Relaxed structures from a DFT study of Ni on C's site in SiC (F-43m)

They can include metastable forms and reference structures, such as a clean host or a free molecule. Learned potentials proposed many of the starting structures, and made any amorphous part.

A periodic cell (C35NiSi36, charge -2), relaxed in r2SCAN:
72
Lattice="0 -4.3567 8.7134 8.7134 0 4.3567 -4.3567 8.7134 0" pbc="T T T"
C -1.175 3.354 1.082
Ni 1.248 1.238 1.259
Si -2.213 4.403 2.191
Si 0.04 6.494 2.189
Si 2.309 -0.152 2.312
Si -0.202 2.26 2.253
C 1.095 -1.172 3.348
C -1.172 1.094 3.346
C 3.347 1.076 3.338
C 1.1 3.28 3.267
C -1.079 5.435 3.284
C 3.27 5.445 3.266
C 1.114 7.615 3.275
Si 0.004 0.008 4.337
Si 2.187 2.173 4.326
Si 4.4 -0.005 4.386
Si 6.532 2.199 4.356
Si 0.01 4.351 4.362
Si 4.354 4.365 4.356
Si -2.166 6.501 4.4
Si 2.212 6.544 4.361
C 3.292 -1.092 5.448
C 1.093 1.118 5.412
C 3.273 3.268 5.441
C 1.128 5.455 5.427
C 5.478 1.096 5.47
C -1.089 3.269 5.451
C -3.265 5.422 5.484
C 5.414 5.475 5.453
C 3.272 7.651 5.454
Si -0.004 -2.164 6.532
Si 2.193 0.038 6.489
Si 0.001 2.184 6.532
Si 4.366 2.188 6.535
Si 2.189 4.358 6.535
Si 0.038 6.533 6.516
Si 6.552 0.012 6.557
Si -2.169 4.347 6.56
Si 4.351 6.562 6.551
C 1.089 -1.015 7.53
C -1.015 5.436 7.544
C 5.45 -1.087 7.623
C -1.09 1.095 7.621
C 3.277 1.095 7.614
C -3.27 3.278 7.648
C 1.096 3.265 7.625
C 5.434 3.285 7.636
C 3.261 5.452 7.632
Si 2.254 -2.108 8.519
Si 0.015 -4.268 8.741
Si 6.53 -2.169 8.713
Si 0.004 -0.003 8.708
Si 4.362 0.005 8.71
Si -2.174 2.188 8.728
Si 2.188 2.175 8.712
Si 6.507 2.191 8.746
Si -0.019 4.35 8.717
Si 4.351 4.366 8.726
C 5.435 -3.273 9.798
C 3.292 -1.088 9.794
C 7.618 -1.08 9.797
C 1.124 1.06 9.799
C 5.42 1.107 9.833
C -1.016 3.177 9.815
C 3.263 3.271 9.812
Si 4.34 -2.195 10.886
Si 2.194 -0.024 10.877
Si 6.529 0.009 10.894
Si 4.354 2.191 10.917
Si 2.176 4.367 10.891
C 7.603 -3.246 11.959
C 5.434 -1.087 11.974

A periodic cell (C35NiSi36, charge -2, atomic moments summing to 0.9 μB), relaxed in r2SCAN:
72
Lattice="0 -4.3567 8.7134 8.7134 0 4.3567 -4.3567 8.7134 0" pbc="T T T"
Si -0.009 0.016 0.024
C -1.173 3.328 1.081
Ni 1.176 1.29 1.189
Si 2.25 -0.123 2.239
Si -2.215 4.388 2.184
Si 0.026 6.497 2.178
Si -0.22 2.273 2.316
C 1.085 -1.145 3.312
C 3.299 1.075 3.29
C 1.088 3.29 3.287
C -1.092 5.441 3.274
C 3.263 5.436 3.26
C 1.099 7.611 3.264
C -1.182 1.076 3.357
Si -0.01 0 4.349
Si 2.175 2.174 4.332
Si 4.35 4.356 4.35
Si 4.378 -0.005 4.363
Si 6.532 2.183 4.353
Si -0.006 4.365 4.368
Si -2.176 6.511 4.383
Si 2.192 6.52 4.351
C 3.279 -1.09 5.436
C 1.087 1.104 5.418
C 3.267 3.261 5.437
C 1.114 5.454 5.428
C 5.417 5.463 5.445
C 3.25 7.611 5.448
C 5.461 1.087 5.455
C -1.094 3.268 5.45
C -3.269 5.426 5.468
Si -0.005 -2.179 6.536
Si 2.185 0.025 6.498
Si 6.544 0.001 6.547
Si -0.005 2.176 6.53
Si 4.361 2.182 6.531
Si 2.181 4.357 6.528
Si 0.037 6.534 6.505
Si 4.34 6.541 6.541
Si -2.173 4.348 6.55
C 1.089 -1.042 7.547
C -1.008 5.429 7.53
C 5.446 -1.087 7.619
C -1.088 1.082 7.621
C 3.274 1.092 7.61
C -3.275 3.26 7.632
C 1.091 3.258 7.617
C 5.431 3.275 7.632
C 3.259 5.442 7.629
Si 2.334 -2.085 8.526
Si 6.527 -2.178 8.71
Si 0.003 -0.021 8.709
Si 4.376 0.023 8.704
Si -2.18 2.173 8.713
Si 2.181 2.167 8.706
Si -0.014 4.347 8.704
Si 4.346 4.358 8.721
Si 6.504 2.187 8.752
C 5.432 -3.277 9.792
C 3.321 -1.054 9.789
C 7.615 -1.095 9.802
C 1.109 1.056 9.795
C 5.431 1.106 9.83
C -1.041 3.195 9.801
C 3.259 3.259 9.803
Si 4.342 -2.189 10.876
Si 2.185 -0.029 10.877
Si 6.528 0.001 10.893
Si 4.347 2.175 10.904
Si 2.17 4.354 10.881
C 7.606 -3.269 11.964
C 5.434 -1.098 11.973

A periodic cell (C35NiSi36, charge -2, atomic moments summing to 1.8 μB), relaxed in r2SCAN:
72
Lattice="0 -4.3567 8.7134 8.7134 0 4.3567 -4.3567 8.7134 0" pbc="T T T"
Ni 1.093 1.083 1.091
C -1.133 3.324 1.093
Si -2.203 4.386 2.185
Si 0.019 6.505 2.18
Si 2.279 -0.108 2.287
Si -0.087 2.285 2.273
C 1.087 -1.137 3.322
C -1.123 1.099 3.321
C 3.321 1.088 3.316
C 1.095 3.321 3.31
C -1.091 5.445 3.283
C 3.264 5.438 3.26
C 1.092 7.609 3.265
Si 2.184 2.19 4.345
Si 0 0.007 4.358
Si 4.393 -0.001 4.378
Si -2.192 2.192 4.384
Si 6.544 2.187 4.359
Si -0.002 4.371 4.384
Si 4.355 4.36 4.354
Si -2.176 6.518 4.391
Si 2.17 6.511 4.353
C 3.28 -1.085 5.447
C 1.093 1.11 5.427
C 3.273 3.271 5.446
C 1.096 5.445 5.447
C 3.226 7.583 5.445
C 5.473 1.095 5.463
C -1.092 3.275 5.454
C -3.273 5.432 5.468
C 5.424 5.463 5.45
Si -0.007 -2.174 6.54
Si 2.185 0.026 6.507
Si 6.559 0.009 6.54
Si -0.005 2.184 6.532
Si 4.368 2.192 6.533
Si 2.181 4.355 6.536
Si 0.026 6.544 6.521
Si 4.347 6.549 6.54
Si -2.186 4.352 6.551
C 5.455 -1.08 7.617
C 1.088 -1.038 7.572
C -1.092 1.092 7.622
C 3.276 1.097 7.611
C -3.277 3.215 7.581
C 1.087 3.265 7.622
C 5.442 3.279 7.633
C -1.053 5.447 7.573
C 3.261 5.447 7.63
Si 2.268 -2.074 8.613
Si 6.53 -2.17 8.713
Si 0 -0.002 8.71
Si 4.38 0.018 8.702
Si -2.188 2.181 8.713
Si 2.176 2.174 8.705
Si -0.021 4.352 8.707
Si 4.347 4.358 8.722
C 5.423 -3.271 9.781
C 7.62 -1.087 9.802
C 3.317 -1.045 9.796
C 1.107 1.067 9.799
C 5.443 1.093 9.8
C -1.05 3.209 9.802
C 3.256 3.258 9.794
Si 4.353 -2.177 10.884
Si 2.188 -0.015 10.886
Si 6.532 0.002 10.892
Si 4.346 2.156 10.872
Si 2.147 4.351 10.864
C 7.57 -3.269 11.929
C 5.444 -1.089 11.981
Si 4.257 4.259 12.966

A periodic cell (C35NiSi36), relaxed in r2SCAN:
72
Lattice="0 -4.3567 8.7134 8.7134 0 4.3567 -4.3567 8.7134 0" pbc="T T T"
Ni 1.089 1.383 1.074
C -1.145 3.303 1.098
Si 2.218 -0.038 2.192
Si -2.212 4.381 2.19
Si 0.007 6.523 2.177
Si -0.25 2.244 2.389
C 1.079 -1.095 3.271
C 3.278 1.097 3.266
C 1.086 3.273 3.285
C -1.093 5.446 3.27
C 3.262 5.435 3.261
C 1.093 7.618 3.262
C -1.212 1.057 3.388
Si 2.187 6.523 4.341
Si 4.309 8.669 4.341
Si -0.016 -0.007 4.37
Si 4.368 -0.002 4.352
Si 2.175 2.175 4.352
Si 6.528 2.18 4.366
Si -0.004 4.363 4.367
Si 4.353 4.354 4.355
Si -2.175 6.534 4.361
C 3.28 -1.089 5.435
C 1.087 1.089 5.433
C -1.091 3.259 5.446
C 3.271 3.259 5.441
C 1.129 5.445 5.414
C 5.426 5.456 5.445
C 5.447 1.088 5.452
C -3.264 5.442 5.452
C 3.246 7.61 5.454
Si 0.006 -2.187 6.54
Si 2.192 0.013 6.515
Si 6.524 -0.004 6.547
Si 0.001 2.17 6.535
Si 4.356 2.181 6.537
Si -2.168 4.349 6.532
Si 2.188 4.351 6.527
Si 0.058 6.532 6.483
Si 4.345 6.537 6.537
C -0.966 5.407 7.505
C 1.099 -1.082 7.601
C 5.447 -1.097 7.622
C -1.084 1.076 7.627
C 3.276 1.084 7.622
C 1.104 3.25 7.616
C -3.267 3.259 7.627
C 5.43 3.272 7.637
C 3.263 5.444 7.626
Si 2.436 -2.112 8.5
Si 6.535 -2.183 8.714
Si 0.006 -0.015 8.724
Si 4.38 0.015 8.709
Si -2.179 2.168 8.713
Si 2.185 2.168 8.71
Si 0.021 4.34 8.694
Si 4.347 4.359 8.722
Si 6.482 2.184 8.77
C 5.443 -3.276 9.797
C 3.317 -1.066 9.804
C 7.62 -1.103 9.814
C 1.093 1.074 9.8
C 5.419 1.095 9.845
C -1.071 3.246 9.79
C 3.261 3.263 9.807
Si 4.367 -2.18 10.886
Si 2.174 -0.016 10.881
Si 6.53 -0.006 10.901
Si 4.341 2.173 10.903
Si 2.174 4.353 10.888
C 7.616 -3.259 11.982
C 5.444 -1.097 11.986

A periodic cell (C35NiSi36, atomic moments summing to 1.1 μB), relaxed in r2SCAN:
72
Lattice="0 -4.3567 8.7134 8.7134 0 4.3567 -4.3567 8.7134 0" pbc="T T T"
Ni 1.012 1.121 1.029
C -1.105 3.284 1.1
Si 2.181 4.347 2.176
Si -2.196 4.374 2.188
Si 0.004 6.52 2.177
Si 2.276 -0.017 2.266
Si -0.113 2.265 2.352
C 1.091 -1.088 3.282
C -1.143 1.083 3.341
C 3.321 1.106 3.315
C 1.096 3.312 3.318
C -1.094 5.447 3.275
C 3.262 5.435 3.263
C 1.086 7.614 3.261
Si 2.164 6.506 4.346
Si 0 0.006 4.37
Si 4.39 0.003 4.376
Si 2.189 2.191 4.366
Si 6.539 2.176 4.362
Si -0.007 4.376 4.386
Si 4.359 4.36 4.358
Si -2.176 6.533 4.372
C 3.282 -1.085 5.444
C 1.095 1.1 5.441
C 1.101 5.445 5.442
C 5.437 5.458 5.449
C 3.226 7.585 5.442
C 5.468 1.091 5.464
C -1.094 3.269 5.454
C 3.278 3.273 5.455
C -3.268 5.442 5.455
Si -0.002 -2.183 6.536
Si 2.189 0.013 6.52
Si 6.55 0.005 6.543
Si 0 2.18 6.537
Si 4.367 2.185 6.54
Si -2.183 4.353 6.54
Si 2.186 4.361 6.538
Si 0.037 6.54 6.511
Si 4.354 6.548 6.533
C 1.095 -1.079 7.61
C 5.453 -1.085 7.618
C -1.083 1.088 7.632
C 3.276 1.087 7.618
C -3.274 3.217 7.579
C 1.095 3.262 7.621
C 5.443 3.274 7.636
C -1.03 5.435 7.559
C 3.27 5.454 7.627
Si 2.34 -2.109 8.603
Si 6.536 -2.171 8.712
Si 0.007 -0.005 8.721
Si 4.382 0.015 8.705
Si -2.186 2.179 8.714
Si 2.179 2.17 8.705
Si -0.001 4.356 8.697
Si 4.35 4.362 8.718
Si 6.509 2.186 8.752
C 5.424 -3.265 9.778
C 3.312 -1.056 9.805
C 7.626 -1.088 9.809
C 1.096 1.078 9.803
C 5.439 1.085 9.812
C -1.076 3.258 9.798
C 3.257 3.26 9.794
Si 4.371 -2.17 10.893
Si 6.538 0.004 10.899
Si 4.341 2.148 10.87
Si 2.14 4.351 10.853
C 7.557 -3.264 11.915
C 5.454 -1.085 11.989
Si 4.203 4.23 12.909

A periodic cell (C35NiSi36, charge +2), relaxed in r2SCAN:
72
Lattice="0 -4.3567 8.7134 8.7134 0 4.3567 -4.3567 8.7134 0" pbc="T T T"
C -1.126 3.281 1.075
Ni 1.887 1.882 1.887
Si -2.207 4.369 2.184
Si 0.012 6.507 2.178
Si 2.261 -0.171 2.26
Si -0.169 2.261 2.26
C 1.072 -1.127 3.281
C -1.13 1.077 3.281
C 3.281 1.096 3.276
C 1.103 3.282 3.277
C -1.093 5.437 3.265
C 3.275 5.453 3.273
C 1.088 7.617 3.261
Si 2.17 6.524 4.345
Si -0.007 -0.002 4.354
Si 4.363 -0.015 4.358
Si 2.177 2.179 4.412
Si 6.514 2.18 4.358
Si -0.014 4.358 4.361
Si 4.355 4.351 4.356
Si -2.178 6.509 4.373
C 3.266 -1.094 5.435
C 1.075 1.088 5.439
C 5.435 1.086 5.439
C -1.095 3.258 5.442
C 3.271 3.27 5.449
C -3.275 5.432 5.446
C 1.104 5.443 5.433
C 5.434 5.445 5.44
C 3.273 7.633 5.46
Si -0.004 -2.176 6.507
Si 2.181 0.012 6.51
Si 6.511 0.002 6.535
Si -0.009 2.175 6.538
Si 4.355 2.179 6.535
Si -2.178 4.352 6.517
Si 2.178 4.353 6.536
Si 0.017 6.538 6.509
Si 4.351 6.513 6.538
C 1.073 -1.079 7.585
C 5.439 -1.097 7.616
C -1.093 1.079 7.619
C 3.262 1.085 7.615
C -3.253 3.272 7.633
C 1.083 3.264 7.617
C 5.436 3.266 7.624
C -1.073 5.43 7.587
C 3.26 5.44 7.619
Si 2.259 -2.1 8.545
Si 6.537 -2.18 8.7
Si -0.004 -0.004 8.707
Si 4.359 0.007 8.694
Si -2.177 2.151 8.712
Si 2.174 2.178 8.7
Si 6.505 2.185 8.73
Si 0.003 4.349 8.708
Si 4.347 4.352 8.709
C 5.452 -3.275 9.791
C 3.281 -1.08 9.81
C 7.616 -1.092 9.791
C 1.088 1.081 9.788
C 5.434 1.086 9.816
C -1.075 3.228 9.786
C 3.263 3.261 9.799
Si 4.416 -2.183 10.885
Si 6.537 -0.005 10.889
Si 2.18 0.055 10.885
Si 4.344 2.169 10.878
Si 2.171 4.338 10.876
C 7.626 -3.253 11.983
C 5.447 -1.089 11.98
Si 4.261 4.263 12.974

A periodic cell (C35NiSi36, charge -4), relaxed in r2SCAN:
72
Lattice="0 -4.3567 8.7134 8.7134 0 4.3567 -4.3567 8.7134 0" pbc="T T T"
Ni 1.335 1.068 1.048
C -1.132 3.301 1.075
Si -0.041 2.173 2.139
Si -2.189 4.367 2.179
Si 0.016 6.503 2.189
Si 2.281 -0.187 2.361
C -1.105 1.091 3.293
C 3.318 1.079 3.344
C 1.091 3.274 3.257
C -1.092 5.428 3.277
C 3.266 5.444 3.264
C 1.099 7.609 3.274
C 1.071 -1.192 3.373
Si 2.181 2.186 4.333
Si 6.527 2.188 4.349
Si -0.008 0 4.356
Si 4.381 -0.009 4.385
Si 8.618 0.004 4.372
Si -2.166 2.182 4.362
Si -0.008 4.35 4.361
Si 4.35 4.359 4.351
Si -2.172 6.489 4.405
Si 2.178 6.513 4.357
C 3.273 -1.092 5.449
C 1.085 1.123 5.414
C 3.267 3.272 5.443
C 1.092 5.444 5.437
C 5.47 1.09 5.462
C -1.097 3.275 5.451
C -3.28 5.417 5.485
C 5.427 5.456 5.452
C 3.224 7.583 5.457
Si -0.019 -2.17 6.541
Si 2.185 0.047 6.492
Si 6.553 0.005 6.549
Si -0.015 2.188 6.534
Si 4.361 2.187 6.531
Si 2.175 4.359 6.54
Si 0.006 6.532 6.531
Si -2.184 4.354 6.566
Si 4.34 6.539 6.553
C 1.056 -0.978 7.516
C 5.449 -1.083 7.62
C -1.108 1.104 7.623
C 3.269 1.108 7.608
C -3.289 3.272 7.642
C 1.077 3.271 7.628
C 5.446 3.273 7.629
C -1.068 5.448 7.571
C 3.254 5.437 7.633
Si 2.276 -1.952 8.537
Si 6.518 -2.179 8.71
Si -0.013 0.011 8.7
Si 4.378 0.041 8.695
Si -2.188 2.197 8.724
Si 2.175 2.177 8.705
Si -0.052 4.359 8.719
Si 4.348 4.355 8.721
C 5.41 -3.272 9.792
C 7.603 -1.091 9.8
C 3.33 -1.002 9.796
C 1.107 1.064 9.801
C 5.455 1.114 9.805
C -1.037 3.185 9.814
C 3.256 3.263 9.801
Si 4.31 -2.186 10.876
Si 2.194 -0.013 10.884
Si 6.527 0.009 10.893
Si 4.35 2.18 10.894
Si 2.153 4.355 10.875
C 7.566 -3.265 11.943
C 5.432 -1.092 11.971

A periodic cell (C35NiSi36, charge -4, atomic moments summing to 1.6 μB), relaxed in r2SCAN:
72
Lattice="0 -4.3567 8.7134 8.7134 0 4.3567 -4.3567 8.7134 0" pbc="T T T"
Ni 1.097 1.202 1.089
C -1.143 3.325 1.095
Si 2.226 -0.073 2.237
Si 2.182 4.333 2.174
Si -2.21 4.384 2.189
Si 0.02 6.509 2.18
Si -0.132 2.272 2.323
C 1.087 -1.133 3.313
C 3.305 1.084 3.306
C 1.091 3.321 3.319
C -1.092 5.444 3.282
C 3.264 5.437 3.26
C 1.093 7.612 3.263
C -1.158 1.087 3.357
Si 2.174 2.189 4.341
Si 2.174 6.518 4.35
Si -0.002 0 4.357
Si 4.388 -0.001 4.369
Si 6.544 2.182 4.36
Si 0.002 4.372 4.384
Si 4.357 4.356 4.355
Si -2.183 6.522 4.381
C 3.279 -1.086 5.441
C 1.091 1.107 5.424
C 3.27 3.266 5.448
C 1.107 5.451 5.439
C 5.419 5.46 5.45
C 3.234 7.586 5.442
C 5.47 1.092 5.461
C -1.093 3.27 5.453
C -3.268 5.428 5.468
Si 0.002 -2.18 6.545
Si 2.18 0.024 6.507
Si 6.556 0.004 6.545
Si 0.003 2.183 6.533
Si 4.372 2.189 6.537
Si 2.173 4.357 6.536
Si 0.041 6.543 6.512
Si 4.347 6.548 6.543
Si -2.183 4.344 6.551
C -1.018 5.435 7.535
C 5.454 -1.084 7.617
C 1.09 -1.041 7.56
C -1.089 1.084 7.621
C 3.274 1.094 7.611
C -3.277 3.218 7.592
C 1.09 3.26 7.622
C 5.439 3.274 7.635
C 3.262 5.442 7.631
Si 2.317 -2.086 8.561
Si 6.523 -2.173 8.709
Si 0.007 -0.014 8.711
Si 4.385 0.018 8.7
Si -2.189 2.177 8.711
Si 2.173 2.173 8.704
Si 6.506 2.188 8.749
Si -0.016 4.348 8.701
Si 4.355 4.356 8.721
C 5.422 -3.274 9.785
C 7.62 -1.096 9.805
C 3.325 -1.043 9.794
C 1.107 1.063 9.799
C 5.435 1.092 9.812
C -1.056 3.21 9.804
C 3.258 3.258 9.797
Si 4.349 -2.18 10.886
Si 6.525 -0.003 10.892
Si 4.351 2.16 10.884
Si 2.151 4.352 10.871
C 7.585 -3.275 11.939
C 5.444 -1.097 11.982
Si 4.311 4.294 13.017

A periodic cell (C35NiSi36, charge -3, atomic moments summing to 0.3 μB), relaxed in r2SCAN:
72
Lattice="0 -4.3567 8.7134 8.7134 0 4.3567 -4.3567 8.7134 0" pbc="T T T"
Si 0.024 0.083 0.058
C -1.179 3.345 1.082
Ni 1.28 1.248 1.249
Si -0.185 2.251 2.233
Si -2.211 4.397 2.189
Si 0.039 6.494 2.188
Si 2.287 -0.171 2.308
C -1.159 1.095 3.342
C 3.334 1.075 3.327
C 1.099 3.279 3.267
C -1.081 5.435 3.283
C 3.271 5.442 3.265
C 1.114 7.614 3.274
C 1.089 -1.185 3.356
Si 0.002 0.007 4.343
Si 2.186 2.174 4.326
Si 4.396 -0.001 4.379
Si 6.532 2.194 4.354
Si 0.008 4.356 4.364
Si 4.354 4.363 4.356
Si -2.165 6.497 4.404
Si 2.212 6.537 4.362
C 3.289 -1.087 5.444
C 1.092 1.121 5.412
C 3.271 3.267 5.441
C 1.124 5.458 5.429
C 5.476 1.093 5.469
C -1.088 3.274 5.453
C -3.266 5.422 5.486
C 5.416 5.47 5.455
C 3.269 7.636 5.458
Si -0.008 -2.165 6.534
Si 2.191 0.043 6.487
Si -0.002 2.183 6.532
Si 4.367 2.188 6.533
Si 2.185 4.361 6.533
Si 0.033 6.537 6.515
Si 6.555 0.012 6.555
Si -2.168 4.353 6.562
Si 4.347 6.551 6.553
C 1.082 -1.004 7.517
C -1.025 5.446 7.546
C 5.451 -1.083 7.622
C -1.09 1.095 7.624
C 3.277 1.1 7.613
C 1.091 3.268 7.625
C 5.436 3.283 7.638
C 3.259 5.446 7.634
C -3.269 3.28 7.651
Si 2.259 -2.067 8.522
Si 6.527 -2.174 8.715
Si 0.001 -0.01 8.709
Si 4.37 0.02 8.71
Si -2.175 2.186 8.729
Si 2.184 2.174 8.713
Si 6.518 2.19 8.748
Si -0.028 4.355 8.719
Si 4.35 4.365 8.729
C 5.434 -3.276 9.799
C 3.31 -1.063 9.79
C 7.614 -1.084 9.797
C 1.12 1.056 9.798
C 5.432 1.114 9.832
C -1.018 3.174 9.814
C 3.263 3.267 9.81
Si 4.337 -2.193 10.879
Si 2.194 -0.025 10.874
Si 6.531 0.009 10.895
Si 4.355 2.191 10.917
Si 2.179 4.366 10.892
C 7.611 -3.255 11.969
C 5.434 -1.09 11.973

A periodic cell (C35NiSi36, charge -3, atomic moments summing to 1.3 μB), relaxed in r2SCAN:
72
Lattice="0 -4.3567 8.7134 8.7134 0 4.3567 -4.3567 8.7134 0" pbc="T T T"
Ni 1.101 1.205 1.112
C -1.145 3.337 1.099
Si 2.251 -0.079 2.239
Si -2.2 4.389 2.191
Si 0.023 6.514 2.182
Si -0.144 2.283 2.328
C 1.093 -1.132 3.316
C 3.319 1.091 3.309
C 1.1 3.331 3.322
C 3.273 5.444 3.27
C -1.086 5.452 3.286
C 1.1 7.617 3.27
C -1.16 1.092 3.362
Si 2.187 2.192 4.345
Si 0 0.006 4.359
Si 4.387 0.004 4.375
Si -2.196 2.194 4.401
Si 6.552 2.19 4.368
Si 0.003 4.375 4.386
Si 4.359 4.36 4.362
Si -2.171 6.528 4.388
Si 2.185 6.524 4.359
C 3.287 -1.082 5.448
C 1.097 1.11 5.428
C 1.113 5.453 5.445
C 5.473 1.096 5.466
C -1.086 3.276 5.459
C 3.278 3.271 5.454
C -3.263 5.434 5.474
C 5.425 5.468 5.456
C 3.235 7.592 5.453
Si 0.002 -2.173 6.55
Si 2.193 0.024 6.513
Si 0.003 2.187 6.535
Si 4.372 2.194 6.539
Si 2.188 4.359 6.539
Si 0.043 6.546 6.514
Si 4.348 6.555 6.544
Si 6.561 0.008 6.551
Si -2.168 4.351 6.558
C -1.005 5.44 7.544
C 5.458 -1.08 7.624
C 1.098 -1.037 7.572
C -1.081 1.09 7.626
C 3.283 1.099 7.618
C -3.266 3.221 7.597
C 1.102 3.261 7.626
C 5.443 3.283 7.641
C 3.267 5.449 7.637
Si 2.329 -2.094 8.576
Si 6.536 -2.166 8.717
Si 0.011 -0.009 8.722
Si 4.385 0.019 8.711
Si -2.176 2.183 8.72
Si 2.19 2.178 8.714
Si -0.007 4.35 8.708
Si 4.353 4.359 8.729
C 5.432 -3.268 9.79
C 7.626 -1.09 9.809
C 3.334 -1.039 9.803
C 1.115 1.071 9.805
C 5.442 1.101 9.819
C -1.041 3.211 9.805
C 3.267 3.263 9.807
Si 4.357 -2.173 10.89
Si 2.194 -0.018 10.89
Si 6.539 0.003 10.896
Si 4.354 2.165 10.891
Si 2.164 4.356 10.878
C 7.586 -3.264 11.945
C 5.452 -1.086 11.989
Si 4.31 4.298 13.024

A periodic cell (C35NiSi36, charge -1, atomic moments summing to 0.6 μB), relaxed in r2SCAN:
72
Lattice="0 -4.3567 8.7134 8.7134 0 4.3567 -4.3567 8.7134 0" pbc="T T T"
Si -0.007 0.038 0.011
C -1.171 3.335 1.085
Ni 1.191 1.29 1.204
Si -2.216 4.394 2.188
Si 0.032 6.5 2.183
Si 2.278 -0.119 2.256
Si -0.236 2.263 2.314
C 1.094 -1.139 3.316
C 3.314 1.079 3.3
C 1.092 3.279 3.274
C -1.087 5.44 3.278
C 3.263 5.441 3.263
C 1.106 7.615 3.268
C -1.191 1.078 3.366
Si 2.182 2.175 4.333
Si -0.005 0.002 4.353
Si 4.389 -0.004 4.37
Si 6.528 2.191 4.355
Si 0.003 4.356 4.363
Si 4.353 4.36 4.353
Si -2.171 6.513 4.387
Si 2.202 6.536 4.354
C 3.288 -1.09 5.44
C 1.091 1.108 5.417
C -1.09 3.266 5.449
C 3.271 3.263 5.438
C 1.127 5.451 5.421
C 5.416 5.469 5.448
C 5.465 1.092 5.461
C -3.267 5.428 5.47
C 3.262 7.636 5.453
Si -0.002 -2.172 6.535
Si 2.191 0.028 6.497
Si 0 2.178 6.531
Si 4.362 2.187 6.533
Si -2.169 4.346 6.548
Si 2.188 4.355 6.529
Si 0.047 6.534 6.501
Si 4.348 6.554 6.543
Si 6.541 0.005 6.553
C -0.995 5.424 7.525
C 5.447 -1.089 7.622
C 1.097 -1.042 7.552
C -1.087 1.085 7.622
C 3.277 1.091 7.614
C -3.27 3.27 7.639
C 1.101 3.257 7.618
C 5.43 3.28 7.636
C 3.261 5.45 7.627
Si 2.329 -2.113 8.508
Si 6.531 -2.174 8.711
Si 0.005 -0.015 8.712
Si 4.368 0.01 8.71
Si -2.177 2.178 8.72
Si 2.187 2.171 8.709
Si 0 4.343 8.702
Si 4.346 4.363 8.723
Si 6.495 2.189 8.757
C 5.438 -3.276 9.792
C 3.303 -1.081 9.796
C 7.618 -1.09 9.803
C 1.111 1.061 9.796
C 5.418 1.104 9.836
C -1.032 3.2 9.803
C 3.261 3.267 9.81
Si 4.354 -2.19 10.882
Si 2.186 -0.023 10.877
Si 6.529 0.003 10.895
Si 4.347 2.183 10.912
Si 2.174 4.362 10.889
C 7.607 -3.254 11.968
C 5.436 -1.09 11.975

A periodic cell (C35NiSi36, charge -1, atomic moments summing to 1.6 μB), relaxed in r2SCAN:
72
Lattice="0 -4.3567 8.7134 8.7134 0 4.3567 -4.3567 8.7134 0" pbc="T T T"
Ni 1.116 1.084 1.089
C -1.126 3.323 1.097
Si -2.194 4.39 2.191
Si 0.026 6.508 2.184
Si 2.287 -0.105 2.297
Si -0.073 2.283 2.269
C 1.095 -1.133 3.33
C -1.116 1.104 3.317
C 3.327 1.093 3.323
C 1.101 3.327 3.314
C -1.085 5.449 3.288
C 3.269 5.444 3.268
C 1.098 7.614 3.271
Si 2.188 2.194 4.348
Si 0.01 0.014 4.36
Si 4.399 0.005 4.385
Si -2.183 2.194 4.385
Si 6.548 2.19 4.364
Si 0.002 4.376 4.389
Si 4.362 4.369 4.361
Si -2.17 6.519 4.398
Si 2.175 6.515 4.36
C 1.099 1.118 5.431
C 3.288 -1.081 5.454
C 5.478 1.1 5.47
C -1.089 3.281 5.461
C 3.279 3.277 5.452
C -3.264 5.434 5.477
C 1.099 5.452 5.453
C 5.434 5.47 5.457
C 3.229 7.591 5.45
Si 0.003 -2.173 6.547
Si 4.388 -2.169 6.533
Si 2.19 0.034 6.51
Si 6.563 0.013 6.548
Si 0.001 2.188 6.537
Si 4.373 2.194 6.541
Si 2.185 4.364 6.543
Si 4.354 6.555 6.545
Si -2.182 4.356 6.564
C 5.46 -1.076 7.626
C 1.094 -1.029 7.575
C -1.085 1.098 7.628
C 3.282 1.1 7.618
C -3.272 3.22 7.592
C 1.093 3.269 7.628
C 5.448 3.284 7.639
C -1.047 5.452 7.587
C 3.27 5.452 7.635
Si 2.277 -2.058 8.616
Si 6.538 -2.167 8.718
Si 0.004 0.005 8.715
Si 4.388 0.023 8.709
Si -2.18 2.187 8.721
Si 2.182 2.175 8.711
Si -0.012 4.359 8.714
Si 4.356 4.365 8.729
C 5.43 -3.265 9.788
C 7.63 -1.081 9.808
C 3.323 -1.04 9.804
C 1.113 1.07 9.805
C 5.452 1.098 9.805
C -1.039 3.217 9.812
C 3.261 3.264 9.802
Si 4.36 -2.174 10.891
Si 2.194 -0.008 10.893
Si 6.54 0.009 10.897
Si 4.353 2.158 10.879
Si 2.156 4.358 10.872
C 7.577 -3.264 11.938
C 5.451 -1.082 11.987
Si 4.262 4.267 12.979
